Relaxed structures: La2MoO6

One point defect at a time was put into La2MoO6: O vacancy (site 3 of 3); Mo-on-La antisite; La interstitial. The perfect cell has 36 atoms. Its lattice was held, and the atoms relaxed.

La2MoO6 (P21/c), relaxed in HSE06:
{"group": "P2_1/c", "cell": {"a": 5.577, "b": 6.203, "c": 9.212, "beta": 122.14}, "sites": [["La", "4e", 0.2862, 0.0843, 0.7534], ["Mo", "2a", 0, 0, 0], ["O", "4e", 0.0854, 0.0633, 0.2231], ["O", "4e", 0.213, 0.7388, 0.0795], ["O", "4e", 0.3334, 0.1503, 0.0487]]}

A neutral Mo-on-La antisite in La2MoO6 (P21/c), 36-atom cell, spin-polarized, relaxed in HSE06:
36
Lattice="5.5771 6.2031 -0.0054 -5.5771 6.2031 0.0054 -4.8931 0 7.8052" pbc="T T T"
Mo -0.014 0.074 0.036
O 0.845 1.609 0.336
O -3.987 5.281 0.309
O 1.425 5.015 0.659
O 0.754 7.708 0.666
O -0.677 5.728 1.821
O -6.142 5.864 1.771
La -2.784 6.775 1.808
La 0.261 9.791 1.816
La 2.741 6.669 1.921
O -1.89 8.987 2.132
O -1.403 2.921 2.237
Mo 0.427 4.16 2.608
O -3.184 4.732 3.222
O -3.953 2.22 3.37
O 2.226 4.901 3.378
O -4.165 8.642 3.4
Mo -2.376 3.141 3.725
Mo -2.44 9.185 3.94
O -0.671 4.096 4.341
O -0.887 10.189 4.26
O -1.799 7.557 4.358
O -1.676 1.481 4.492
O -2.914 3.534 5.583
O -3.082 9.615 5.634
La -7.823 5.678 5.794
La -5.013 2.684 5.879
La -1.866 5.612 5.856
O 0.983 6.526 5.947
La -5.315 8.705 5.916
O -4.127 6.498 6.188
O -5.82 4.59 7.037
O -5.683 10.646 7.278
O -6.523 7.041 7.435
O -1.055 7.046 7.545
Mo -4.891 6.004 7.789

A neutral Mo-on-La antisite in La2MoO6 (P21/c), 36-atom cell, spin-polarized, relaxed in PBEsol:
36
Lattice="5.5259 6.2157 0.0176 -5.5259 6.2157 -0.0176 -4.8161 0 7.6763" pbc="T T T"
Mo -0.019 6.029 0.035
Mo 5.48 6.232 0.023
O 0.85 1.599 0.282
O -3.921 5.28 0.285
O 0.776 7.714 0.682
O 1.399 4.963 0.76
O -6.085 5.884 1.765
La -2.827 6.838 1.79
La 0.336 9.836 1.838
O -0.647 5.772 1.914
La 2.719 6.68 1.942
O -1.831 9.046 2.021
O -1.261 3.028 2.187
Mo 0.415 4.161 2.505
O -3.179 4.739 3.142
O -4.165 8.706 3.225
O -3.914 2.204 3.329
O 2.173 4.883 3.357
Mo -2.322 3.139 3.693
Mo -2.397 9.24 3.831
O -1.875 7.532 4.194
O -0.818 10.204 4.198
O -0.59 4.129 4.255
O -1.609 1.438 4.391
O -2.791 3.541 5.533
O -3.048 9.615 5.568
La -7.698 5.652 5.708
La -1.836 5.68 5.702
O 0.957 6.535 5.804
La -5.238 8.685 5.795
La -4.916 2.683 5.861
O -4.067 6.507 6.06
O -5.768 4.57 6.957
O -5.586 10.677 7.142
O -6.46 7.065 7.313
O -1.062 7.062 7.443

A neutral Mo-on-La antisite in La2MoO6 (P21/c), 36-atom cell, spin-polarized, relaxed in r2SCAN:
36
Lattice="5.5672 6.2525 0.0069 -5.5672 6.2525 -0.0069 -4.8672 0 7.7602" pbc="T T T"
Mo -0.019 0.058 0.025
O 0.857 1.62 0.32
O -3.962 5.321 0.299
O 0.756 7.777 0.644
O 1.44 5.051 0.656
O -6.122 5.927 1.78
La -2.806 6.84 1.817
La 0.286 9.887 1.823
O -0.648 5.784 1.855
La 2.742 6.726 1.942
O -1.873 9.064 2.087
O -1.365 2.982 2.209
Mo 0.425 4.18 2.571
O -3.195 4.772 3.215
O -4.169 8.724 3.349
O -3.96 2.236 3.361
O 2.215 4.924 3.371
Mo -2.366 3.159 3.718
Mo -2.42 9.263 3.909
O -0.859 10.275 4.23
O -0.64 4.134 4.306
O -1.792 7.608 4.317
O -1.656 1.464 4.434
O -2.856 3.537 5.583
O -3.065 9.68 5.627
La -7.78 5.71 5.752
La -1.87 5.669 5.816
La -5.003 2.695 5.883
O 0.984 6.569 5.894
La -5.297 8.765 5.884
O -4.126 6.546 6.107
O -5.809 4.616 7.009
O -5.658 10.745 7.244
O -6.514 7.098 7.395
O -1.049 7.117 7.509
Mo -4.869 6.062 7.752

A neutral La interstitial in La2MoO6 (P21/c), 36-atom cell, spin-polarized, relaxed in HSE06:
37
Lattice="5.5771 6.2031 -0.0054 -5.5771 6.2031 0.0054 -4.8931 0 7.8052" pbc="T T T"
Mo 0.032 0.085 0.001
O -3.851 5.323 0.191
La -2.773 3.213 0.253
O 1.76 5.233 0.441
O 0.944 1.716 0.504
O 0.908 7.999 0.59
O -6.188 5.9 1.708
O -0.51 5.895 1.728
La -2.769 6.787 1.754
La 0.649 3.598 1.945
La -0.084 9.799 2.011
O -2.224 9.013 2.085
O -1.573 2.537 2.154
La 2.666 6.591 2.154
O -3.201 4.508 2.699
O -4.063 2.212 3.437
O -3.254 10.98 3.535
O -4.223 8.375 3.687
Mo -2.394 3.22 3.758
Mo -2.503 9.139 4.059
O -0.864 4.125 4.232
O -0.806 10.217 4.3
O -1.583 7.63 4.428
O -1.767 1.542 4.504
O -3.092 3.731 5.415
La -5.069 2.588 5.671
La -7.721 5.744 5.695
La -5.329 8.77 5.893
O -3.016 9.602 5.885
O 1.117 6.506 5.971
La -1.893 5.664 6.072
O -4.17 6.554 6.11
O -5.776 4.428 7.236
O -6.526 7.137 7.344
O -5.741 10.672 7.273
O -0.953 7.407 7.395
Mo -4.857 6.164 7.767

A neutral La interstitial in La2MoO6 (P21/c), 36-atom cell, spin-polarized, relaxed in r2SCAN:
37
Lattice="5.5672 6.2525 0.0069 -5.5672 6.2525 -0.0069 -4.8672 0 7.7602" pbc="T T T"
Mo 0.017 0.084 0.019
O -3.849 5.375 0.188
La -2.781 3.244 0.259
O 0.945 1.737 0.447
O 1.785 5.276 0.419
O 0.885 8.078 0.557
O -6.185 5.977 1.728
O -0.456 5.979 1.754
La -2.754 6.842 1.765
La 0.665 3.625 1.905
O -2.24 9.092 2.037
La -0.097 9.895 1.999
O -1.548 2.546 2.135
La 2.614 6.662 2.149
O -3.18 4.553 2.68
O -4.062 2.245 3.403
O -3.242 11.059 3.504
Mo -2.362 3.248 3.739
O -4.219 8.428 3.652
Mo -2.501 9.216 4.033
O -0.81 4.153 4.199
O -0.792 10.299 4.308
O -1.561 7.689 4.366
O -1.768 1.55 4.496
O -3.052 3.761 5.415
La -5.03 2.587 5.649
La -7.703 5.786 5.646
O 1.082 6.525 5.918
La -5.317 8.829 5.886
O -3.011 9.679 5.86
La -1.841 5.719 6.012
O -4.138 6.602 6.042
O -5.722 4.448 7.237
O -6.513 7.164 7.306
O -5.705 10.741 7.272
O -0.959 7.467 7.379
Mo -4.825 6.198 7.71
